Relaxed structures: BaBrI

In BaBrI at 4 GPa, every Ba atom was replaced by Ca or Pb. Each began in the structure of BaBrI, and the atoms and the lattice relaxed at 4 GPa within its symmetry.

PbBrI (F-43m), at 4 GPa, relaxed in PBEsol (VASP):
{"group": "F-43m", "cell": {"a": 7.306}, "sites": [["Br", "4d", 0.25, 0.25, 0.75], ["I", "4c", 0.25, 0.25, 0.25], ["Pb", "4a", 0, 0, 0]]}
